Relaxed structures: Ta4WCr

In Ta4WCr, a fraction x of the Ta atoms was replaced by V. Every composition used one cell of 12 atoms with 8 of these sites, and the atoms and the lattice relaxed.

Ta4WCr (P4/mmm), relaxed in PBEsol (our DFT code):
{"group": "P4/mmm", "cell": {"a": 3.174, "c": 9.659}, "sites": [["Cr", "1d", 0.5, 0.5, 0.5], ["Ta", "2g", 0, 0, 0.3468], ["Ta", "2h", 0.5, 0.5, 0.1652], ["W", "1a", 0, 0, 0]]}

Ta4WCr (P4/mmm), relaxed in MS1 (VASP):
{"group": "P4/mmm", "cell": {"a": 3.171, "c": 9.691}, "sites": [["Cr", "1d", 0.5, 0.5, 0.5], ["Ta", "2g", 0, 0, 0.3477], ["Ta", "2h", 0.5, 0.5, 0.1643], ["W", "1a", 0, 0, 0]]}

Ta4WCr (P4/mmm), relaxed in HSE12 (our DFT code):
{"group": "P4/mmm", "cell": {"a": 3.179, "c": 9.85}, "sites": [["Cr", "1d", 0.5, 0.5, 0.5], ["Ta", "2g", 0, 0, 0.3507], ["Ta", "2h", 0.5, 0.5, 0.1614], ["W", "1a", 0, 0, 0]]}

Ta3VWCr (Imm2), relaxed in r2SCAN (our DFT code):
{"group": "Imm2", "cell": {"a": 4.443, "b": 4.456, "c": 19.144}, "sites": [["Cr", "2b", 0, 0.5, 0.2519], ["Cr", "2b", 0, 0.5, 0.7516], ["Ta", "2a", 0, 0, 0.1735], ["Ta", "2a", 0, 0, 0.6719], ["Ta", "2a", 0, 0, 0.8255], ["Ta", "2b", 0, 0.5, 0.416], ["Ta", "2b", 0, 0.5, 0.5825], ["Ta", "2b", 0, 0.5, 0.9162], ["V", "2a", 0, 0, 0.3257], ["V", "2b", 0, 0.5, 0.0811], ["W", "2a", 0, 0, 0.0017], ["W", "2a", 0, 0, 0.5023]]}

Ta3VWCr (Imm2), relaxed in HSE06 (our DFT code):
{"group": "Imm2", "cell": {"a": 4.347, "b": 4.518, "c": 19.274}, "sites": [["Cr", "2b", 0, 0.5, 0.2518], ["Cr", "2b", 0, 0.5, 0.7521], ["Ta", "2a", 0, 0, 0.1747], ["Ta", "2a", 0, 0, 0.6725], ["Ta", "2a", 0, 0, 0.8244], ["Ta", "2b", 0, 0.5, 0.4171], ["Ta", "2b", 0, 0.5, 0.5821], ["Ta", "2b", 0, 0.5, 0.9164], ["V", "2a", 0, 0, 0.3242], ["V", "2b", 0, 0.5, 0.0798], ["W", "2a", 0, 0, 0.0016], ["W", "2a", 0, 0, 0.5034]]}

Ta2V2WCr (P4mm), relaxed in PBEsol (our DFT code):
{"group": "P4mm", "cell": {"a": 3.074, "c": 9.306}, "sites": [["Cr", "1b", 0.5, 0.5, 0.5071], ["Ta", "1a", 0, 0, 0.3416], ["Ta", "1b", 0.5, 0.5, 0.8269], ["V", "1a", 0, 0, 0.6512], ["V", "1b", 0.5, 0.5, 0.1645], ["W", "1a", 0, 0, 0.0088]]}

Ta2V2WCr (P4mm), relaxed in MS1 (VASP):
{"group": "P4mm", "cell": {"a": 3.079, "c": 9.364}, "sites": [["Cr", "1a", 0, 0, 0.5066], ["Ta", "1a", 0, 0, 0.8278], ["Ta", "1b", 0.5, 0.5, 0.3423], ["V", "1a", 0, 0, 0.1649], ["V", "1b", 0.5, 0.5, 0.6492], ["W", "1b", 0.5, 0.5, 0.0092]]}

Ta2V2WCr (P4mm), relaxed in HSE12 (our DFT code):
{"group": "P4mm", "cell": {"a": 3.072, "c": 9.451}, "sites": [["Cr", "1a", 0, 0, 0.5094], ["Ta", "1a", 0, 0, 0.8285], ["Ta", "1b", 0.5, 0.5, 0.3435], ["V", "1a", 0, 0, 0.1613], ["V", "1b", 0.5, 0.5, 0.6457], ["W", "1b", 0.5, 0.5, 0.0116]]}

Ta2V2WCr (P4mm), relaxed in HSE06 (our DFT code):
{"group": "P4mm", "cell": {"a": 3.076, "c": 9.442}, "sites": [["Cr", "1b", 0.5, 0.5, 0.5091], ["Ta", "1a", 0, 0, 0.3432], ["Ta", "1b", 0.5, 0.5, 0.8282], ["V", "1a", 0, 0, 0.6467], ["V", "1b", 0.5, 0.5, 0.1618], ["W", "1a", 0, 0, 0.0111]]}

TaV7W2Cr2 (I4mm), relaxed in r2SCAN (our DFT code):
{"group": "I4mm", "cell": {"a": 4.268, "c": 18.104}, "sites": [["Cr", "4b", 0, 0.5, 0.2462], ["Ta", "2a", 0, 0, 0.8285], ["V", "2a", 0, 0, 0.1711], ["V", "2a", 0, 0, 0.3283], ["V", "2a", 0, 0, 0.6699], ["V", "4b", 0, 0.5, 0.0861], ["V", "4b", 0, 0.5, 0.4174], ["W", "2a", 0, 0, 0.0015], ["W", "2a", 0, 0, 0.5014]]}

TaV7W2Cr2 (I4mm), relaxed in HSE06 (our DFT code):
{"group": "I4mm", "cell": {"a": 4.244, "c": 18.114}, "sites": [["Cr", "4b", 0, 0.5, 0.2456], ["Ta", "2a", 0, 0, 0.8279], ["V", "2a", 0, 0, 0.1718], ["V", "2a", 0, 0, 0.327], ["V", "2a", 0, 0, 0.6709], ["V", "4b", 0, 0.5, 0.0859], ["V", "4b", 0, 0.5, 0.4181], ["W", "2a", 0, 0, 0.0013], ["W", "2a", 0, 0, 0.5018]]}

V4WCr (P4/mmm), relaxed in PBEsol (our DFT code):
{"group": "P4/mmm", "cell": {"a": 2.971, "c": 8.876}, "sites": [["Cr", "1d", 0.5, 0.5, 0.5], ["V", "2g", 0, 0, 0.3428], ["V", "2h", 0.5, 0.5, 0.1737], ["W", "1a", 0, 0, 0]]}

V4WCr (P4/mmm), relaxed in MS1 (VASP):
{"group": "P4/mmm", "cell": {"a": 2.987, "c": 8.942}, "sites": [["Cr", "1d", 0.5, 0.5, 0.5], ["V", "2g", 0, 0, 0.3451], ["V", "2h", 0.5, 0.5, 0.1726], ["W", "1a", 0, 0, 0]]}

V4WCr (P4/mmm), relaxed in HSE06 (our DFT code):
{"group": "P4/mmm", "cell": {"a": 2.977, "c": 8.894}, "sites": [["Cr", "1d", 0.5, 0.5, 0.5], ["V", "2g", 0, 0, 0.3452], ["V", "2h", 0.5, 0.5, 0.1729], ["W", "1a", 0, 0, 0]]}
